Relaxed structures from a DFT study of interstitial Si in GeAsSe (Pnna)

They can include metastable forms and reference structures, such as a clean host or a free molecule. Learned potentials proposed many of the starting structures, and made any amorphous part.

A periodic cell (As32Ge32Se32Si), relaxed in r2SCAN+rVV10:
97
Lattice="10.1717 10.1885 0 10.1717 -10.1885 0 10.1717 0 -11.9088" pbc="T T T"
Se 25.885 -1.664 -10.566
Se 15.634 -1.581 -10.627
Se 20.74 -1.593 -10.613
Se 12.329 1.548 -10.612
Se 22.527 1.622 -10.599
Se 27.685 1.554 -10.615
Se 20.673 8.553 -10.558
Se 17.479 1.622 -10.543
As 14.867 -5.951 -10.384
As 19.979 -5.978 -10.369
As 13.097 -4.224 -10.37
As 18.241 -4.225 -10.369
As 23.351 -4.244 -10.362
As 14.937 4.211 -10.286
As 19.932 4.222 -10.198
As 18.138 5.886 -10.015
Ge 11.444 -0.022 -9.076
Ge 16.544 -0.01 -9.116
Ge 21.649 0.001 -9.126
Ge 26.767 -0.022 -9.115
Ge 14.203 -2.529 -8.966
Ge 13.758 2.511 -8.979
Ge 18.88 -7.64 -8.931
Ge 19.331 -2.55 -8.942
Ge 24.424 -2.578 -8.91
Ge 23.974 2.555 -8.949
Ge 16.538 -5.075 -8.785
Ge 21.653 -5.098 -8.775
Ge 18.845 2.517 -8.811
Ge 19.336 7.643 -8.797
Ge 21.669 5.108 -8.679
Ge 16.456 4.977 -8.474
As 13.14 -0.866 -7.496
As 18.217 -0.891 -7.511
As 23.34 -0.853 -7.534
As 19.992 0.824 -7.48
As 9.8 0.906 -7.476
As 14.871 0.878 -7.53
As 25.09 0.883 -7.542
As 8.055 -0.84 -7.444
Se 17.427 -6.677 -7.302
Se 15.621 -3.479 -7.305
Se 20.767 -3.492 -7.286
Se 12.375 3.486 -7.301
Se 10.648 -3.462 -7.178
Se 22.623 3.513 -7.235
Se 17.412 3.336 -7.068
Se 15.543 6.677 -7.131
Se 18.158 -3.436 -4.845
Se 9.789 3.344 -4.815
Se 20.057 3.585 -4.668
Se 14.913 -6.691 -4.638
Se 7.999 -3.472 -4.636
Se 13.131 -3.464 -4.645
Se 14.813 3.541 -4.612
Se 13.188 6.791 -4.636
As 15.636 -0.771 -4.526
As 20.881 -0.741 -4.542
As 17.402 0.997 -4.54
As 5.471 -0.869 -4.365
As 10.597 -0.843 -4.397
As 7.219 0.864 -4.421
As 12.332 0.913 -4.406
As 22.631 1.001 -4.432
Ge 8.89 5.055 -3.467
Ge 14.058 -5.054 -3.166
Ge 8.943 -5.046 -3.157
Ge 16.737 -2.507 -3.198
Ge 13.955 5.157 -3.105
Ge 11.717 7.798 -3.055
Ge 11.322 -7.54 -3.016
Ge 6.593 -2.525 -2.96
Ge 11.718 -2.501 -2.982
Ge 19.18 0.186 -3.031
Ge 6.223 2.594 -2.965
Ge 11.193 2.6 -3.019
Ge 16.318 2.61 -3.02
Ge 8.902 0.03 -2.819
Ge 14.02 0.046 -2.827
Ge 3.861 0.078 -2.753
Si 10.564 5.982 -2.081
As 10.618 -4.167 -1.557
As 15.754 -4.125 -1.63
As 17.429 4.25 -1.569
As 7.37 4.397 -1.634
As 12.383 -5.897 -1.544
As 5.504 -4.198 -1.53
Se 18.113 -1.357 -1.525
As 12.2 4.328 -1.542
Se 9.862 -8.524 -1.4
Se 8.018 -1.561 -1.312
Se 2.838 -1.475 -1.292
Se 13.14 -1.546 -1.325
Se 14.99 1.59 -1.327
Se 4.796 1.655 -1.279
Se 9.788 1.652 -1.342
As 8.914 6.76 -0.55

A periodic cell (As32Ge32Se32Si, charge +1, atomic moments summing to 0.6 μB), relaxed in r2SCAN+rVV10:
97
Lattice="10.1717 10.1885 0 10.1717 -10.1885 0 10.1717 0 -11.9088" pbc="T T T"
Se 15.668 -1.573 -10.597
Se 25.784 -1.568 -10.628
Se 20.654 -1.53 -10.587
Se 12.355 1.588 -10.563
Se 22.515 1.6 -10.582
Se 27.592 1.615 -10.565
Se 20.706 8.595 -10.574
Se 17.476 1.607 -10.536
As 14.876 -5.968 -10.358
As 13.13 -4.217 -10.36
As 19.936 -5.971 -10.339
As 23.404 -4.278 -10.321
As 18.208 -4.206 -10.345
As 14.948 4.155 -10.287
As 19.966 4.211 -10.312
As 18.216 5.953 -10.321
Ge 11.432 0.001 -9.079
Ge 16.556 0.001 -9.072
Ge 21.61 0.02 -9.086
Ge 26.699 -0.004 -9.111
Ge 24.395 -2.514 -8.951
Ge 18.827 -7.647 -8.866
Ge 14.236 -2.54 -8.948
Ge 19.3 -2.537 -8.905
Ge 13.769 2.527 -8.89
Ge 23.952 2.549 -8.933
Ge 18.88 2.555 -8.864
Ge 19.303 7.636 -8.907
Ge 21.65 -5.094 -8.763
Ge 16.537 -5.093 -8.749
Ge 16.57 5.094 -8.688
Ge 21.644 5.107 -8.734
As 8.006 -0.89 -7.495
As 13.133 -0.882 -7.507
As 18.219 -0.87 -7.457
As 23.287 -0.869 -7.503
As 9.749 0.856 -7.472
As 14.873 0.863 -7.476
As 19.97 0.874 -7.454
As 25.034 0.874 -7.507
Se 15.652 -3.477 -7.278
Se 20.757 -3.487 -7.278
Se 12.334 3.501 -7.253
Se 22.577 3.525 -7.254
Se 15.582 6.713 -7.269
Se 17.391 -6.669 -7.218
Se 10.546 -3.503 -7.238
Se 17.485 3.519 -7.19
Se 17.711 6.391 -4.964
Se 13.082 -3.674 -4.753
As 10.714 -0.65 -4.764
Se 20.036 3.469 -4.672
Se 18.122 -3.514 -4.642
Se 9.757 3.504 -4.644
Se 14.834 3.474 -4.584
Se 13.052 6.672 -4.613
Se 14.823 -6.764 -4.534
As 12.451 1.081 -4.485
As 5.415 -0.861 -4.4
As 15.632 -0.892 -4.405
As 7.182 0.867 -4.444
As 17.361 0.867 -4.394
As 20.741 -0.831 -4.349
As 22.476 0.923 -4.29
Ge 8.612 -5.193 -3.406
Ge 11.667 -2.39 -3.363
Ge 6.455 -2.7 -3.187
Ge 13.949 -5.113 -3.075
Ge 9.04 0.005 -3.073
Ge 8.859 5.1 -3.146
Ge 13.923 5.079 -3.105
Ge 16.731 -2.546 -2.97
Ge 11.21 2.589 -2.997
Ge 11.645 7.653 -2.953
Ge 11.162 -7.61 -2.858
Ge 6.148 2.517 -2.913
Ge 16.24 2.492 -2.926
Ge 13.964 0.024 -2.832
Ge 19.035 0.017 -2.776
Ge 3.802 -0.002 -2.714
Si 9.937 -3.591 -2.289
Se 8.334 -1.923 -1.679
As 17.37 4.187 -1.564
As 15.633 -4.196 -1.52
Se 12.908 -1.612 -1.487
As 7.208 4.238 -1.514
As 12.238 4.24 -1.501
As 10.508 6 -1.539
As 15.629 5.965 -1.54
As 12.486 -6.162 -1.392
Se 9.83 1.465 -1.394
Se 9.685 -8.546 -1.258
Se 2.891 -1.62 -1.269
Se 18.138 -1.587 -1.302
Se 14.856 1.528 -1.253
Se 4.862 1.469 -1.209
As 11.038 -4.395 -0.415

A periodic cell (As32Ge32Se32Si, charge +3, atomic moments summing to 0.6 μB), relaxed in r2SCAN+rVV10:
97
Lattice="10.1717 10.1885 0 10.1717 -10.1885 0 10.1717 0 -11.9088" pbc="T T T"
Si 13.937 0.01 -11.739
Se 10.604 -1.558 -10.592
Se 20.755 -1.591 -10.65
Se 25.824 -1.593 -10.644
Se 15.517 -1.41 -10.557
Se 17.431 1.618 -10.586
Se 22.553 1.619 -10.64
Se 27.634 1.606 -10.64
Se 12.493 1.524 -10.5
As 14.893 -5.959 -10.391
As 19.974 -5.963 -10.39
As 13.144 -4.217 -10.38
As 18.248 -4.215 -10.418
As 23.313 -4.21 -10.38
As 19.984 4.229 -10.388
As 18.244 5.986 -10.401
As 14.894 4.243 -10.348
Ge 21.658 0.015 -9.167
Ge 26.719 0.011 -9.161
Ge 18.833 -7.61 -8.961
Ge 19.349 -2.537 -8.986
Ge 24.409 -2.517 -8.967
Ge 11.433 -0.066 -8.971
Ge 16.596 0.12 -8.984
Ge 23.962 2.556 -8.965
Ge 18.885 2.586 -8.943
Ge 19.325 7.645 -8.946
Ge 16.572 -5.075 -8.814
Ge 21.623 -5.053 -8.786
Ge 14.1 -2.577 -8.822
Ge 13.928 2.649 -8.764
Ge 16.582 5.148 -8.771
Ge 21.637 5.096 -8.77
As 20.004 0.903 -7.556
As 8.033 -0.863 -7.541
As 18.283 -0.873 -7.504
As 23.311 -0.846 -7.541
As 9.744 0.922 -7.493
As 25.067 0.888 -7.548
Se 15.759 -3.377 -7.36
As 13.133 -0.854 -7.367
As 14.913 0.905 -7.364
Se 17.452 -6.629 -7.283
Se 10.586 -3.472 -7.287
Se 20.726 -3.477 -7.281
Se 12.276 3.468 -7.308
Se 17.466 3.539 -7.287
Se 22.574 3.529 -7.288
Se 15.652 6.728 -7.292
Se 8.011 -3.489 -4.692
Se 13.105 -3.53 -4.68
Se 18.119 -3.527 -4.653
Se 9.796 3.498 -4.654
Se 14.877 3.512 -4.677
Se 19.946 3.497 -4.7
Se 13.119 6.711 -4.692
Se 14.855 -6.765 -4.613
As 5.531 -0.889 -4.511
As 20.635 -0.856 -4.498
As 7.301 0.843 -4.461
As 22.401 0.884 -4.545
As 10.584 -0.882 -4.424
As 15.649 -0.869 -4.399
As 12.319 0.877 -4.405
As 17.385 0.885 -4.417
Ge 8.896 -5.088 -3.203
Ge 13.976 -5.091 -3.152
Ge 8.879 5.087 -3.17
Ge 13.989 5.096 -3.176
Ge 11.513 7.567 -3.198
Ge 6.307 2.615 -3.124
Ge 11.199 -7.625 -3.044
Ge 6.596 -2.55 -3.03
Ge 11.698 -2.552 -3.017
Ge 16.747 -2.532 -2.975
Ge 3.78 -0.003 -3.045
Ge 11.216 2.55 -2.985
Ge 16.289 2.564 -3.001
Ge 8.94 -0.013 -2.802
Ge 13.99 0.016 -2.797
Ge 19.045 0.022 -2.808
As 12.277 -5.957 -1.583
As 10.558 -4.2 -1.6
As 15.639 -4.209 -1.559
As 12.308 4.248 -1.575
As 17.404 4.236 -1.586
As 10.556 5.987 -1.595
As 15.668 5.98 -1.594
As 7.217 4.236 -1.533
Se 2.9 -1.595 -1.45
Se 4.595 1.593 -1.388
Se 9.86 -8.608 -1.337
Se 7.942 -1.559 -1.332
Se 13.094 -1.603 -1.337
Se 18.176 -1.584 -1.322
Se 9.795 1.609 -1.318
Se 14.882 1.631 -1.323

A periodic cell (As32Ge32Se32Si, charge +2), relaxed in r2SCAN+rVV10:
97
Lattice="10.1717 10.1885 0 10.1717 -10.1885 0 10.1717 0 -11.9088" pbc="T T T"
Si 14.04 0.072 -11.512
Se 20.713 -1.619 -10.579
Se 25.803 -1.608 -10.611
Se 17.485 1.478 -10.633
Se 22.541 1.575 -10.612
Se 27.636 1.576 -10.589
Se 20.679 8.629 -10.633
Se 15.873 -1.846 -10.478
Se 12.146 1.736 -10.545
As 14.9 -5.995 -10.356
As 13.141 -4.262 -10.379
As 23.269 -4.219 -10.366
As 14.856 4.234 -10.384
As 19.95 4.205 -10.373
As 18.205 5.954 -10.379
As 19.953 -5.984 -10.31
As 18.22 -4.231 -10.303
Ge 16.631 -0.056 -9.065
Ge 11.377 -0.018 -9.078
Ge 21.631 -0.006 -9.12
Ge 26.704 -0.015 -9.119
Ge 18.846 2.531 -8.961
Ge 18.84 -7.653 -8.9
Ge 14.22 -2.648 -8.882
Ge 19.334 -2.56 -8.879
Ge 24.38 -2.545 -8.946
Ge 23.948 2.53 -8.945
Ge 13.78 2.599 -8.917
Ge 19.297 7.627 -8.947
Ge 16.529 5.097 -8.769
Ge 21.625 5.079 -8.77
Ge 16.541 -5.119 -8.718
Ge 21.626 -5.091 -8.73
As 13.132 -0.882 -7.564
As 14.874 0.856 -7.583
As 8.022 -0.898 -7.509
As 23.295 -0.874 -7.512
As 9.754 0.862 -7.461
As 19.984 0.906 -7.516
As 25.043 0.866 -7.518
As 18.273 -0.871 -7.435
Se 10.58 -3.477 -7.299
Se 17.407 3.462 -7.312
Se 22.544 3.502 -7.282
Se 15.606 6.673 -7.275
Se 17.427 -6.715 -7.231
Se 15.608 -3.561 -7.196
Se 20.755 -3.504 -7.219
Se 12.379 3.503 -7.242
Se 7.995 -3.503 -4.667
Se 13.074 -3.533 -4.654
Se 14.87 3.54 -4.66
Se 19.934 3.491 -4.683
Se 14.875 -6.732 -4.644
Se 18.14 -3.521 -4.624
Se 9.807 3.514 -4.631
Se 13.096 6.769 -4.582
As 5.522 -0.885 -4.475
As 22.396 0.869 -4.496
As 10.578 -0.896 -4.411
As 15.62 -0.874 -4.402
As 20.66 -0.881 -4.401
As 7.275 0.852 -4.428
As 12.311 0.862 -4.413
As 17.351 0.886 -4.425
Ge 8.884 -5.102 -3.178
Ge 13.966 -5.109 -3.154
Ge 6.251 2.61 -3.08
Ge 8.893 5.094 -3.136
Ge 13.982 5.101 -3.136
Ge 11.18 -7.633 -3.023
Ge 6.587 -2.557 -3.004
Ge 11.674 -2.563 -2.983
Ge 16.723 -2.54 -2.979
Ge 3.794 0.02 -2.988
Ge 11.226 2.539 -2.981
Ge 16.269 2.564 -2.99
Ge 11.547 7.61 -3.016
Ge 8.933 -0.015 -2.8
Ge 13.967 0.004 -2.791
Ge 18.999 0.029 -2.802
As 12.274 -5.973 -1.571
As 10.544 -4.221 -1.57
As 15.626 -4.218 -1.559
As 17.398 4.219 -1.558
As 15.667 5.972 -1.558
As 7.214 4.234 -1.519
As 12.317 4.213 -1.542
As 10.564 5.956 -1.512
Se 4.564 1.671 -1.422
Se 9.785 -8.579 -1.336
Se 7.966 -1.579 -1.327
Se 13.065 -1.595 -1.31
Se 18.125 -1.572 -1.315
Se 3.004 -1.542 -1.344
Se 9.806 1.597 -1.316
Se 14.865 1.615 -1.315

A periodic cell (As16Ge16Se16Si, charge +2), relaxed in r2SCAN+rVV10:
49
Lattice="10.1717 0 0 0 10.1885 0 0 0 11.9088" pbc="T T T"
Se 2.211 1.519 1.283
Se 0.402 8.51 1.261
Se 5.495 8.521 1.262
Se 7.178 1.623 1.42
As 4.716 4.149 1.541
As 9.845 4.161 1.499
As 2.991 5.88 1.498
As 8.074 5.858 1.488
Ge 1.321 10.092 2.749
Ge 6.345 10.042 2.842
Ge 4.083 7.541 2.935
Ge 9.154 7.547 2.915
Ge 3.593 2.491 2.958
Ge 8.841 2.538 3.024
Ge 1.316 5.045 3.122
Ge 6.4 5.027 3.115
As 4.673 0.804 4.384
As 9.829 0.77 4.376
As 2.958 9.198 4.354
As 8.064 9.202 4.375
Se 2.178 3.445 4.621
Se 7.293 3.404 4.592
Se 0.367 6.605 4.609
Se 5.515 6.626 4.606
Se 4.74 3.538 7.167
Se 2.901 6.618 7.165
Se 9.657 3.465 7.312
As 0.531 9.208 7.289
As 2.156 0.928 7.374
Se 8.012 6.788 7.358
As 5.504 9.384 7.437
As 7.277 0.948 7.45
Ge 3.803 5.079 8.689
Ge 8.873 5.127 8.815
Ge 1.547 7.6 8.844
Ge 9.055 10.059 8.844
Ge 1.044 2.573 8.852
Ge 6.121 2.618 8.877
Ge 6.46 7.694 8.915
Ge 3.776 0.033 8.996
As 2.129 4.22 10.331
As 0.424 5.998 10.331
As 7.137 4.297 10.377
As 5.374 6.028 10.366
Se 4.574 1.694 10.507
Se 2.949 8.597 10.493
Se 10.108 1.196 10.56
Se 7.93 8.805 10.609
Si 7.479 1.132 10.936

A periodic cell (As16Ge16Se16Si, charge +4), relaxed in r2SCAN+rVV10:
49
Lattice="10.1717 0 0 0 10.1885 0 0 0 11.9088" pbc="T T T"
Si 0.871 3.001 0.139
Se 2.315 1.461 1.171
Se 5.559 8.521 1.161
Se 7.302 1.618 1.301
Se 0.411 8.54 1.256
As 8.115 5.872 1.444
As 4.746 4.211 1.487
As 2.966 5.909 1.472
As 9.849 4.166 1.925
Ge 6.418 10.104 2.69
Ge 4.089 7.64 2.818
Ge 1.2 10.13 2.793
Ge 9.164 7.578 2.904
Ge 3.726 2.586 2.99
Ge 8.583 2.416 3.118
Ge 6.389 5.107 3.099
Ge 1.504 5.169 3.301
As 4.738 0.796 4.299
As 2.95 9.256 4.284
As 7.99 9.177 4.354
As 9.741 0.763 4.465
Se 5.433 6.703 4.547
Se 2.24 3.392 4.638
Se 7.245 3.57 4.684
Se 0.337 6.664 4.67
Se 9.741 3.632 7.164
Se 7.848 6.741 7.221
Se 2.738 6.508 7.295
Se 4.65 3.411 7.356
As 2.183 0.934 7.549
As 5.472 9.401 7.545
As 7.261 0.932 7.561
As 0.463 9.339 7.563
Ge 3.971 5.158 8.729
Ge 8.799 5.185 8.694
Ge 0.957 2.66 8.774
Ge 6.142 2.561 9.042
Ge 1.517 7.663 9.003
Ge 6.536 7.702 8.951
Ge 8.886 10.068 9.104
Ge 3.826 0.057 9.194
As 1.924 4.345 10.295
As 7.198 4.317 10.381
As 5.454 6.042 10.427
As 0.199 6.105 10.377
Se 9.561 1.931 10.527
Se 8.042 8.529 10.638
Se 2.98 8.565 10.627
Se 4.761 1.602 10.715

A periodic cell (As32Ge32Se32Si, charge +4), relaxed in r2SCAN+rVV10:
97
Lattice="10.1717 10.1885 0 10.1717 -10.1885 0 10.1717 0 -11.9088" pbc="T T T"
Si 21.218 -7.182 -11.745
Se 15.729 -1.727 -10.665
Se 25.807 -1.597 -10.659
Se 12.484 1.467 -10.694
Se 17.462 1.562 -10.661
Se 20.652 8.602 -10.662
Se 20.781 -1.655 -10.618
Se 22.511 1.581 -10.641
Se 27.635 1.584 -10.594
As 18.196 -4.229 -10.459
As 23.306 -4.213 -10.374
As 14.896 4.236 -10.385
As 19.975 4.172 -10.383
As 25.034 4.179 -10.431
As 18.232 5.92 -10.387
As 23.283 5.919 -10.424
As 19.966 -5.981 -10.032
Ge 16.596 -0.07 -9.21
Ge 11.349 -0.086 -9.093
Ge 21.63 -0.006 -9.143
Ge 26.693 -0.037 -9.13
Ge 14.233 -2.608 -9.017
Ge 19.317 -2.561 -8.992
Ge 24.412 -2.509 -8.964
Ge 18.846 2.514 -8.968
Ge 23.921 2.537 -8.98
Ge 19.286 7.607 -8.956
Ge 13.889 2.61 -8.884
Ge 18.769 -7.771 -8.815
Ge 16.498 -5.11 -8.818
Ge 16.569 5.099 -8.762
Ge 21.628 5.081 -8.783
Ge 21.801 -5.018 -8.619
As 13.13 -0.913 -7.609
As 14.915 0.809 -7.61
As 7.981 -0.95 -7.503
As 18.215 -0.906 -7.547
As 23.296 -0.859 -7.527
As 19.952 0.848 -7.544
As 25.036 0.885 -7.549
As 9.749 0.785 -7.428
Se 10.564 -3.487 -7.304
Se 15.635 -3.509 -7.31
Se 12.382 3.416 -7.255
Se 17.41 3.455 -7.305
Se 22.542 3.502 -7.296
Se 15.607 6.678 -7.296
Se 17.448 -6.617 -7.25
Se 20.635 -3.546 -7.235
Se 7.891 -3.472 -4.715
Se 9.807 3.487 -4.67
Se 14.859 3.466 -4.66
Se 19.892 3.586 -4.738
Se 13.058 6.684 -4.679
Se 14.812 -6.728 -4.58
Se 12.887 -3.688 -4.57
Se 18.104 -3.529 -4.626
As 10.569 -0.888 -4.399
As 20.729 -0.869 -4.352
As 5.432 -0.845 -4.427
As 7.206 0.876 -4.42
As 12.315 0.857 -4.391
As 17.374 0.872 -4.366
As 22.468 0.881 -4.415
As 15.628 -0.867 -4.35
Ge 11.153 -7.55 -3.152
Ge 8.761 -5.041 -3.216
Ge 14.173 -5.01 -3.157
Ge 8.913 5.076 -3.172
Ge 13.935 5.075 -3.192
Ge 6.515 -2.523 -3.014
Ge 11.202 2.537 -2.981
Ge 16.241 2.563 -2.954
Ge 11.683 7.615 -2.981
Ge 11.617 -2.51 -2.898
Ge 16.749 -2.544 -2.949
Ge 6.148 2.522 -2.945
Ge 19.011 -0.119 -2.801
Ge 3.806 0.024 -2.787
Ge 8.885 0.005 -2.82
Ge 13.959 0.013 -2.753
As 12.094 -5.85 -1.605
As 12.303 4.203 -1.554
As 17.308 4.288 -1.567
As 10.566 5.956 -1.564
As 15.563 6.015 -1.594
As 10.332 -4.104 -1.525
As 7.273 4.186 -1.536
Se 9.62 -8.277 -1.369
As 15.718 -4.227 -1.448
Se 7.986 -1.623 -1.363
Se 2.875 -1.558 -1.315
Se 13.1 -1.63 -1.282
Se 4.708 1.607 -1.285
Se 9.777 1.594 -1.323
Se 14.876 1.598 -1.265
Se 18.178 -1.634 -1.245

A periodic cell (As16Ge16Se16Si, charge +4), relaxed in r2SCAN+rVV10:
49
Lattice="10.1717 0 0 0 10.1885 0 0 0 11.9088" pbc="T T T"
Si 1.301 5.072 0.163
Se 7.132 1.675 1.224
Se 5.571 8.521 1.163
Se 2.143 1.63 1.334
Se 0.398 8.54 1.308
As 4.755 4.036 1.543
As 8.033 6.055 1.501
As 9.816 4.374 1.813
As 2.96 5.733 1.812
Ge 6.347 10.169 2.707
Ge 4.091 7.739 2.836
Ge 1.268 10.171 2.776
Ge 8.632 2.411 2.902
Ge 3.574 2.475 3.036
Ge 9.133 7.668 2.992
Ge 6.385 5.088 3.077
Ge 1.282 5.092 3.532
As 4.696 0.78 4.383
As 9.748 0.839 4.383
As 2.919 9.242 4.362
As 7.963 9.306 4.374
Se 5.348 6.634 4.526
Se 7.46 3.618 4.578
Se 2.24 3.403 4.81
Se 0.307 6.786 4.786
Se 4.841 3.509 7.244
Se 9.816 3.554 7.229
Se 2.893 6.711 7.206
Se 7.877 6.697 7.277
As 2.177 0.866 7.481
As 0.369 9.356 7.475
As 7.236 0.911 7.6
As 5.506 9.336 7.596
Ge 4.04 5.219 8.598
Ge 8.662 5.003 8.665
Ge 0.947 2.426 8.874
Ge 1.586 7.787 8.872
Ge 6.107 2.544 9.046
Ge 6.601 7.688 9.046
Ge 3.807 0.028 9.164
Ge 8.901 0.001 9.17
As 2.179 4.21 10.021
As 0.42 5.952 10.02
As 5.452 5.998 10.418
As 7.189 4.247 10.464
Se 9.79 1.638 10.643
Se 4.552 1.711 10.646
Se 2.892 8.61 10.643
Se 8.135 8.533 10.66

A periodic cell (As32Ge32Se32Si, charge +4), relaxed in r2SCAN+rVV10:
97
Lattice="10.1717 10.1885 0 10.1717 -10.1885 0 10.1717 0 -11.9088" pbc="T T T"
Si 21.624 -5.084 -11.743
Se 25.822 -1.61 -10.726
Se 27.596 1.576 -10.714
Se 15.716 -1.661 -10.572
Se 22.537 1.602 -10.624
Se 17.348 1.655 -10.564
Se 20.725 8.559 -10.635
Se 20.745 -1.618 -10.538
Se 12.343 1.592 -10.54
As 14.88 -5.975 -10.393
As 13.133 -4.225 -10.381
As 18.186 -4.065 -10.357
As 19.966 4.192 -10.379
As 18.217 5.939 -10.401
As 14.898 4.049 -10.345
As 19.962 -5.788 -10.093
As 23.292 -4.418 -10.086
Ge 26.712 -0.02 -9.191
Ge 11.467 -0.084 -9.113
Ge 16.531 -0.005 -9.091
Ge 21.618 0.06 -9.109
Ge 18.843 -7.82 -9.01
Ge 24.405 -2.389 -9.01
Ge 23.945 2.561 -8.959
Ge 19.309 7.61 -8.97
Ge 14.246 -2.592 -8.927
Ge 18.823 2.587 -8.926
Ge 16.531 -5.081 -8.793
Ge 19.312 -2.479 -8.845
Ge 13.755 2.468 -8.841
Ge 16.549 5.086 -8.794
Ge 21.627 5.093 -8.774
Ge 21.618 -5.093 -8.383
As 8.006 -0.915 -7.561
As 25.085 0.897 -7.564
As 13.125 -0.942 -7.495
As 18.205 -0.804 -7.453
As 23.303 -0.806 -7.506
As 9.784 0.792 -7.515
As 14.869 0.803 -7.451
As 19.953 0.937 -7.512
Se 17.661 -6.604 -7.366
Se 15.447 6.625 -7.358
Se 10.528 -3.513 -7.281
Se 22.558 3.518 -7.281
Se 15.662 -3.535 -7.246
Se 17.428 3.555 -7.244
Se 20.681 -3.406 -7.09
Se 12.379 3.403 -7.098
Se 14.967 -6.672 -4.699
Se 7.926 -3.509 -4.667
Se 13.04 -3.523 -4.699
Se 19.998 3.53 -4.698
Se 18.124 -3.508 -4.576
Se 9.787 3.491 -4.603
Se 14.909 3.515 -4.589
Se 13.07 6.701 -4.606
As 5.474 -0.87 -4.358
As 20.68 -0.924 -4.36
As 10.572 -0.78 -4.43
As 22.454 0.789 -4.44
As 7.22 0.872 -4.36
As 12.345 0.936 -4.361
As 15.649 -0.868 -4.334
As 17.376 0.885 -4.342
Ge 8.652 -5.213 -3.267
Ge 14.234 -4.969 -3.294
Ge 8.906 5.096 -3.113
Ge 13.963 5.107 -3.12
Ge 11.111 -7.787 -3.045
Ge 11.763 -2.381 -3.044
Ge 6.573 -2.531 -2.934
Ge 16.777 -2.511 -2.895
Ge 16.268 2.546 -2.902
Ge 6.136 2.555 -2.942
Ge 11.208 2.574 -2.922
Ge 11.661 7.637 -2.929
Ge 3.785 -0.001 -2.779
Ge 8.913 0.03 -2.765
Ge 13.999 0.047 -2.744
Ge 19.036 -0.01 -2.749
As 12.325 -5.969 -1.881
As 10.563 -4.2 -1.873
As 15.675 -4.207 -1.484
As 7.237 4.215 -1.506
As 12.304 4.245 -1.503
As 17.35 4.246 -1.47
As 10.555 5.984 -1.504
As 15.617 6.011 -1.513
Se 9.778 -8.566 -1.276
Se 8.106 -1.664 -1.328
Se 2.884 -1.562 -1.27
Se 13.08 -1.584 -1.275
Se 9.807 1.601 -1.256
Se 4.584 1.704 -1.341
Se 18.18 -1.578 -1.221
Se 14.855 1.63 -1.226

A periodic cell (As16Ge16Se16Si, charge +4), relaxed in r2SCAN+rVV10:
49
Lattice="10.1717 0 0 0 10.1885 0 0 0 11.9088" pbc="T T T"
Si 1.6 3.937 0.515
Se 5.683 8.446 1.138
Se 2.376 1.749 1.224
Se 0.423 8.7 1.245
Se 7.255 1.629 1.28
As 8.145 6.075 1.501
As 4.914 4.092 1.594
As 3.001 5.601 1.698
As 9.857 4.311 1.958
Ge 1.174 0.155 2.746
Ge 6.458 10.092 2.697
Ge 4.094 7.761 2.774
Ge 8.607 2.461 3.034
Ge 9.276 7.714 2.964
Ge 3.796 2.571 3.137
Ge 6.468 5.211 3.135
Ge 1.432 5.098 3.554
As 2.889 9.338 4.225
As 4.786 0.732 4.366
As 8.048 9.278 4.398
As 9.759 0.893 4.49
Se 5.253 6.685 4.544
Se 7.364 3.653 4.662
Se 2.279 3.327 4.816
Se 0.43 6.813 4.763
Se 9.747 3.51 7.214
Se 7.777 6.638 7.179
Se 4.688 3.419 7.335
Se 2.803 6.583 7.278
As 2.163 0.887 7.518
As 7.198 0.866 7.528
As 0.404 9.328 7.485
As 5.42 9.32 7.519
Ge 3.918 5.122 8.724
Ge 8.752 5.1 8.658
Ge 0.872 2.447 8.881
Ge 6.498 7.631 8.924
Ge 1.477 7.689 8.933
Ge 6.137 2.509 9.018
Ge 8.866 10.139 9.092
Ge 3.794 0.008 9.161
As 1.863 4.338 10.096
As 0.167 6.114 10.284
As 7.207 4.244 10.382
As 5.444 5.962 10.412
Se 8.055 8.465 10.54
Se 9.709 1.578 10.616
Se 2.914 8.551 10.607
Se 4.707 1.583 10.67
